Crystal record: LaCuPO (R-3m)

LaCuPO was derived from LaZnPO (R-3m) by replacing Zn by Cu.

r2SCAN: meta-GGA DFT (VASP), gave the structure
PBEsol: plane-wave DFT (VASP), relaxed for itself
MACE-MPA-0: machine-learned potential, relaxed for itself

Computing times, on virtual CPUs of a shared Intel Xeon server
Method | k-points | One run
r2SCAN (VASP) | 10×10×10 | 3.8 min on 16 CPUs
PBEsol (VASP) | 10×10×10 | 3.8 min on 4 CPUs
mBEEF (VASP) | 10×10×10 | 9.6 min on 6 CPUs
MACE-MPA-0 | n/a | under 1 s on 1 CPU
One run is the wall time to compute the 8-atom cell from scratch, at fixed geometry with those k-points, plus any analysis of its bands, orbitals and charges, which differs between methods.

The formation energy's elemental references include orthorhombic P. The density of states is a broadened average over interpolated bands, and can be 20% or more from the value at the Fermi level itself.

The crystal is trigonal (R-3m). Its primitive cell in POSCAR format:
LaCuPO
1.0
-3.9299 0 0
1.965 -3.4034 0
1.965 1.1345 10.4924
O P Cu La
2 2 2 2
Direct
0.3903 0.1951 0.5854
0.6097 0.8049 0.4146
0.7602 0.3801 0.1403
0.2398 0.6199 0.8597
0.614 0.307 0.9211
0.386 0.693 0.0789
0.2329 0.1165 0.3494
0.7671 0.8835 0.6506

Method | Formation energy (eV/atom) | Volume per atom (Å³) | Bulk modulus (GPa) | Density of states at E_F (states/eV per atom)
r2SCAN | −1.928 | 17.54 | n/a | 0.46
PBEsol | −1.787 | 17.06 | n/a | 0.47
MACE-MPA-0 | −1.831 | 17.48 | 113 | n/a

It has no band gap in r2SCAN, and the states at the Fermi level are mainly Cu d and P p.

At 0 K, MACE-MPA-0 finds no imaginary vibration in a supercell of 32 atoms.